Orthorhombic Li2TiMn3O8 from first principles

The starting structure is Materials Project mp-771575.

VASP relaxed the atoms and the lattice in PBE+U, with PBE PAW potentials (Li_sv, O, Ti_pv, Mn_pv), a 520 eV cutoff, Gaussian smearing of 0.05 eV, U = 3.9 eV on Mn d and 5×5×3 k-points along the computed cell's own vectors. r2SCAN was run once at that geometry, with no U, from the same starting spins. The spins are collinear and spin–orbit coupling is left out, so no moment has an orbital part. An atom's moment is the part within a sphere round it, so the atoms' moments needn't add up to the cell's. In a test, such moments on V to Ni lay typically 0.2 to 0.4 μB from measured ordered moments. In a test, a search of spin orders like the one below ended with antiparallel spins for three in four known antiferromagnets, and with parallel ones for seven in eight ferromagnets.

Computing times, on virtual CPUs of a shared server
Method | k-points | Work | Runs | Total CPU time
PBE+U (VASP) | 5×5×3 | 1 cell of 28 atoms, relaxed | 6 | 4.2 h
r2SCAN (VASP) | 5×5×3 | 1 cell of 28 atoms, fixed geometry | 1 | 2.5 h
A total includes any relaxation, mostly from another method's geometry, and further runs for band edges, spin states, other properties or references, whose cells and meshes can differ.

The PBE+U formation energy is against the pure elements, each relaxed by the same method but with no U on Mn. It includes the fitted corrections of Wang et al. (2021) that the Materials Project uses: −0.687 eV for each O and −1.668 eV for each Mn. In a test on known compounds, such values lay typically 0.05 eV per atom from measured enthalpies, and over 0.18 in one case of ten. It doesn't show whether the crystal is stable against other compounds.

The crystal is orthorhombic (Cmc21). Its 28-atom cell in fractional coordinates:
a, b, c = 5.993, 5.993, 9.533 Å; α, β, γ = 90°, 90°, 122.38°
Li 0.1549 0.8451 0.1026
Li 0.4878 0.5122 0.0073
Li 0.5122 0.4878 0.5073
Li 0.8451 0.1549 0.6026
O 0.8509 0.6387 0.4109
O 0.0275 0.9725 0.6568
O 0.1653 0.8347 0.8877
O 0.4907 0.5093 0.6959
O 0.5093 0.4907 0.1959
O 0.3613 0.1491 0.4109
O 0.0401 0.5277 0.6568
O 0.4723 0.9599 0.6568
O 0.6515 0.3485 0.9025
O 0.3485 0.6515 0.4025
O 0.5277 0.0401 0.1568
O 0.9599 0.4723 0.1568
O 0.8347 0.1653 0.3877
O 0.6387 0.8509 0.9109
O 0.9725 0.0275 0.1568
O 0.1491 0.3613 0.9109
Ti 0.1842 0.8158 0.5061
Ti 0.8158 0.1842 0.0061
Mn 0.8358 0.6717 0.7841
Mn 0.3283 0.1642 0.7841
Mn 0.325 0.675 0.785
Mn 0.675 0.325 0.285
Mn 0.6717 0.8358 0.2841
Mn 0.1642 0.3283 0.2841

Spin moments in μB, in the same order of atoms:
PBE+U: 0.00 0.00 0.00 0.00 −0.02 0.00 −0.04 −0.02 0.02 0.03 0.00 −0.09 0.00 0.00 0.00 0.09 0.04 0.02 0.00 −0.03 0.01 −0.01 3.83 −3.81 3.10 −3.10 −3.83 3.81
r2SCAN: 0.00 0.00 0.00 0.00 −0.05 0.00 −0.01 0.00 0.00 0.02 0.06 −0.06 0.00 0.00 −0.06 0.06 0.01 0.05 0.00 −0.02 0.01 −0.01 3.69 −3.67 2.88 −2.88 −3.69 3.67

Property | Method and value
Net spin moment of the 28-atom cell | PBE+U gives 0.00 μB, r2SCAN gives 0.00 μB
Formation energy | PBE+U gives −2.396 eV/atom
Volume | PBE+U gives 10.33 Å³ per atom

In PBE+U the state given has antiparallel spins that cancel, and a gap at the computed k-points. Its spins started with sizes of 5 μB on Mn. The crystal was first relaxed from a start with parallel spins, and two other patterns of signs were then tried at that geometry. The lower lay 6 meV per atom of Mn below the first state, so it was relaxed in its turn and is the one given. The first had parallel spins, with a net moment of 22.00 μB for this cell. So small a difference leaves the true order open. The relaxation kept the symmetry of the atoms and their starting spins. Any distortions of under 0.02 Å were then averaged out.